Relaxed structures: Y3In4

In Y3In4, one In atom in 16 (8-fold site) was replaced by Zn or Cd. All runs used one cell of 28 atoms, in which the atoms and the lattice relaxed.

Y3In4 (R-3), relaxed in r2SCAN+SOC:
{"group": "R-3", "cell": {"a": 14.083, "c": 6.395}, "sites": [["In", "3a", 0, 0, 0], ["In", "3b", 0, 0, 0.5], ["In", "18f", 0.0564, 0.7914, 0.707], ["Y", "18f", 0.0478, 0.8328, 0.2293]]}

Y3In4 (R-3), relaxed in HSE06:
{"group": "R-3", "cell": {"a": 14.091, "c": 6.406}, "sites": [["In", "3a", 0, 0, 0], ["In", "3b", 0, 0, 0.5], ["In", "18f", 0.0563, 0.7923, 0.7058], ["Y", "18f", 0.048, 0.8321, 0.2274]]}

Zn substituting for In (8-fold site) in Y3In4 (R-3), 1 in 16, relaxed in r2SCAN:
{"group": "R-3", "cell": {"a": 14.037, "c": 12.744}, "sites": [["In", "3b", 0, 0, 0.5], ["In", "6c", 0, 0, 0.2492], ["In", "18f", 0.0549, 0.2641, 0.1474], ["In", "18f", 0.0571, 0.2642, 0.6507], ["Y", "18f", 0.0459, 0.2101, 0.89], ["Y", "18f", 0.049, 0.2169, 0.3877], ["Zn", "3a", 0, 0, 0]]}

Zn substituting for In (8-fold site) in Y3In4 (R-3), 1 in 16, relaxed in PBEsol:
{"group": "R-3", "cell": {"a": 13.855, "c": 12.606}, "sites": [["In", "3b", 0, 0, 0.5], ["In", "6c", 0, 0, 0.2485], ["In", "18f", 0.0545, 0.2629, 0.1483], ["In", "18f", 0.0568, 0.2629, 0.651], ["Y", "18f", 0.0461, 0.2117, 0.8911], ["Y", "18f", 0.0491, 0.2183, 0.3886], ["Zn", "3a", 0, 0, 0]]}

Zn substituting for In (8-fold site) in Y3In4 (R-3), 1 in 16, relaxed in r2SCAN+SOC:
{"group": "R-3", "cell": {"a": 14.033, "c": 12.737}, "sites": [["In", "3b", 0, 0, 0.5], ["In", "6c", 0, 0, 0.2494], ["In", "18f", 0.055, 0.2641, 0.1473], ["In", "18f", 0.0571, 0.2642, 0.6506], ["Y", "18f", 0.0459, 0.2101, 0.8899], ["Y", "18f", 0.049, 0.2169, 0.3876], ["Zn", "3a", 0, 0, 0]]}

Zn substituting for In (8-fold site) in Y3In4 (R-3), 1 in 16, relaxed in HSE06:
{"group": "R-3", "cell": {"a": 14.041, "c": 12.768}, "sites": [["In", "3b", 0, 0, 0.5], ["In", "6c", 0, 0, 0.2493], ["In", "18f", 0.055, 0.2625, 0.1477], ["In", "18f", 0.0571, 0.2627, 0.651], ["Y", "18f", 0.0464, 0.2121, 0.8906], ["Y", "18f", 0.0494, 0.2183, 0.3887], ["Zn", "3a", 0, 0, 0]]}

Cd substituting for In (8-fold site) in Y3In4 (R-3), 1 in 16, relaxed in r2SCAN:
{"group": "R-3", "cell": {"a": 14.074, "c": 12.788}, "sites": [["Cd", "3a", 0, 0, 0], ["In", "3b", 0, 0, 0.5], ["In", "6c", 0, 0, 0.2486], ["In", "18f", 0.0565, 0.2622, 0.1463], ["In", "18f", 0.0566, 0.2631, 0.6479], ["Y", "18f", 0.0483, 0.2176, 0.8871], ["Y", "18f", 0.0483, 0.217, 0.387]]}

Cd substituting for In (8-fold site) in Y3In4 (R-3), 1 in 16, relaxed in PBEsol:
{"group": "R-3", "cell": {"a": 13.894, "c": 12.646}, "sites": [["Cd", "3a", 0, 0, 0], ["In", "3b", 0, 0, 0.5], ["In", "6c", 0, 0, 0.2482], ["In", "18f", 0.056, 0.262, 0.6482], ["In", "18f", 0.0563, 0.2613, 0.147], ["Y", "18f", 0.0483, 0.2182, 0.3877], ["Y", "18f", 0.0486, 0.2189, 0.888]]}

Cd substituting for In (8-fold site) in Y3In4 (R-3), 1 in 16, relaxed in r2SCAN+SOC:
{"group": "R-3", "cell": {"a": 14.069, "c": 12.78}, "sites": [["Cd", "3a", 0, 0, 0], ["In", "3b", 0, 0, 0.5], ["In", "6c", 0, 0, 0.2486], ["In", "18f", 0.0566, 0.2622, 0.1462], ["In", "18f", 0.0567, 0.2631, 0.6479], ["Y", "18f", 0.0483, 0.2176, 0.887], ["Y", "18f", 0.0483, 0.217, 0.3869]]}

Cd substituting for In (8-fold site) in Y3In4 (R-3), 1 in 16, relaxed in HSE06:
{"group": "R-3", "cell": {"a": 14.078, "c": 12.809}, "sites": [["Cd", "3a", 0, 0, 0], ["In", "3b", 0, 0, 0.5], ["In", "6c", 0, 0, 0.2485], ["In", "18f", 0.0566, 0.2607, 0.1467], ["In", "18f", 0.0568, 0.2618, 0.6485], ["Y", "18f", 0.0487, 0.2193, 0.888], ["Y", "18f", 0.0487, 0.2183, 0.3881]]}
